Relaxed structures: Ta2NiAl3

Films of Ta2NiAl3 with (10-10) faces were cut to different thicknesses. Each has the bulk's composition, and bare surfaces. Indices refer to the conventional cell of the ordered crystal (P63/mmc). The in-plane lattice was held at the bulk's, and all atoms relaxed.

Ta2NiAl3 (P63/mmc), relaxed in PBEsol (VASP):
{"group": "P6_3/mmc", "cell": {"a": 5.081, "c": 7.764}, "sites": [["Al", "6h", 0.1679, 0.3358, 0.75], ["Ni", "2a", 0, 0, 0], ["Ta", "4f", "1/3", "2/3", 0.0688]]}

The (10-10) surface of Ta2NiAl3 (P63/mmc), 4.4 Å film, relaxed in r2SCAN (VASP):
12
Lattice="5.0888 0 0 0 7.8038 0 0 0 15.9551" pbc="T T F"
Al 2.544 1.951 6.461
Ta 0 0.538 6.793
Ta 0 3.364 6.793
Al 1.254 5.853 7.104
Al 3.835 5.853 7.104
Ni 2.544 0 7.978
Ni 2.544 3.902 7.978
Al 1.254 1.951 8.851
Al 3.835 1.951 8.851
Ta 0 4.439 9.162
Ta 0 7.266 9.162
Al 2.544 5.853 9.494

The (10-10) surface of Ta2NiAl3 (P63/mmc), 4.4 Å film, relaxed in PBEsol (VASP):
12
Lattice="5.0812 0 0 0 7.7637 0 0 0 15.9551" pbc="T T F"
Al 2.541 1.941 6.468
Ta 0 0.554 6.82
Ta 0 3.328 6.82
Al 1.257 5.823 7.062
Al 3.825 5.823 7.062
Ni 2.541 0 7.978
Ni 2.541 3.882 7.978
Al 1.257 1.941 8.893
Al 3.825 1.941 8.893
Ta 0 4.436 9.135
Ta 0 7.209 9.135
Al 2.541 5.823 9.487

The (10-10) surface of Ta2NiAl3 (P63/mmc), 8.8 Å film, relaxed in r2SCAN (VASP):
24
Lattice="5.0888 0 0 0 7.8038 0 0 0 20.3555" pbc="T T F"
Al 2.544 1.951 6.378
Ta 0 0.571 6.783
Ta 0 3.331 6.783
Al 1.221 5.853 7.149
Al 3.868 5.853 7.149
Ni 2.544 3.921 7.851
Ni 2.544 7.784 7.851
Al 1.291 1.951 8.766
Al 3.798 1.951 8.766
Ta 0 4.412 9.418
Al 2.544 5.853 9.376
Ta 0 7.294 9.418
Ta 2.544 0.51 10.937
Ta 2.544 3.392 10.937
Al 0 1.951 10.979
Al 1.253 5.853 11.59
Al 3.835 5.853 11.59
Ni 0 0.02 12.504
Ni 0 3.882 12.504
Al 1.323 1.951 13.207
Al 3.766 1.951 13.207
Ta 2.544 4.473 13.573
Ta 2.544 7.233 13.573
Al 0 5.853 13.978

The (10-10) surface of Ta2NiAl3 (P63/mmc), 8.8 Å film, relaxed in PBEsol (VASP):
24
Lattice="5.0812 0 0 0 7.7637 0 0 0 20.3555" pbc="T T F"
Al 2.541 1.941 6.371
Ta 0 0.576 6.81
Ta 0 3.306 6.81
Al 1.222 5.823 7.126
Al 3.859 5.823 7.126
Ni 2.541 3.9 7.856
Ni 2.541 7.745 7.856
Al 1.291 1.941 8.778
Al 3.79 1.941 8.778
Ta 0 4.394 9.413
Al 2.541 5.823 9.368
Ta 0 7.251 9.413
Ta 2.541 0.512 10.943
Ta 2.541 3.37 10.943
Al 0 1.941 10.988
Al 1.249 5.823 11.577
Al 3.832 5.823 11.577
Ni 0 0.018 12.499
Ni 0 3.863 12.499
Al 1.319 1.941 13.23
Al 3.763 1.941 13.23
Ta 2.541 4.458 13.546
Ta 2.541 7.188 13.546
Al 0 5.823 13.985

The (10-10) surface of Ta2NiAl3 (P63/mmc), 13.2 Å film, relaxed in r2SCAN (VASP):
36
Lattice="5.0888 0 0 0 7.8038 0 0 0 24.756" pbc="T T F"
Al 2.544 1.951 6.358
Ta 0 0.574 6.774
Ta 0 3.328 6.774
Al 1.221 5.853 7.147
Al 3.867 5.853 7.147
Ni 2.544 3.925 7.859
Ni 2.544 7.781 7.859
Al 1.292 1.951 8.745
Al 3.797 1.951 8.745
Ta 0 4.407 9.429
Al 2.544 5.853 9.388
Ta 0 7.299 9.429
Ta 2.544 0.535 10.928
Al 0 1.951 10.924
Ta 2.544 3.367 10.928
Al 1.282 5.853 11.616
Al 3.807 5.853 11.616
Ni 0 0 12.378
Ni 0 3.902 12.378
Al 1.282 1.951 13.14
Al 3.807 1.951 13.14
Ta 2.544 4.437 13.828
Al 0 5.853 13.832
Ta 2.544 7.268 13.828
Ta 0 0.505 15.327
Ta 0 3.397 15.327
Al 2.544 1.951 15.368
Al 1.292 5.853 16.011
Al 3.797 5.853 16.011
Ni 2.544 0.023 16.897
Ni 2.544 3.879 16.897
Al 1.221 1.951 17.609
Al 3.867 1.951 17.609
Ta 0 4.476 17.982
Ta 0 7.23 17.982
Al 2.544 5.853 18.398

The (10-10) surface of Ta2NiAl3 (P63/mmc), 13.2 Å film, relaxed in PBEsol (VASP):
36
Lattice="5.0812 0 0 0 7.7637 0 0 0 24.756" pbc="T T F"
Al 2.541 1.941 6.357
Ta 0 0.574 6.803
Ta 0 3.308 6.803
Al 1.221 5.823 7.135
Al 3.86 5.823 7.135
Ni 2.541 3.904 7.87
Ni 2.541 7.742 7.87
Al 1.292 1.941 8.759
Al 3.789 1.941 8.759
Ta 0 4.387 9.433
Al 2.541 5.823 9.388
Ta 0 7.258 9.433
Ta 2.541 0.535 10.936
Al 0 1.941 10.928
Ta 2.541 3.347 10.936
Al 1.282 5.823 11.613
Al 3.8 5.823 11.613
Ni 0 0 12.378
Ni 0 3.882 12.378
Al 1.282 1.941 13.143
Al 3.8 1.941 13.143
Ta 2.541 4.417 13.82
Al 0 5.823 13.828
Ta 2.541 7.229 13.82
Ta 0 0.506 15.323
Ta 0 3.376 15.323
Al 2.541 1.941 15.368
Al 1.292 5.823 15.997
Al 3.789 5.823 15.997
Ni 2.541 0.022 16.886
Ni 2.541 3.86 16.886
Al 1.221 1.941 17.621
Al 3.86 1.941 17.621
Ta 0 4.456 17.953
Ta 0 7.19 17.953
Al 2.541 5.823 18.399
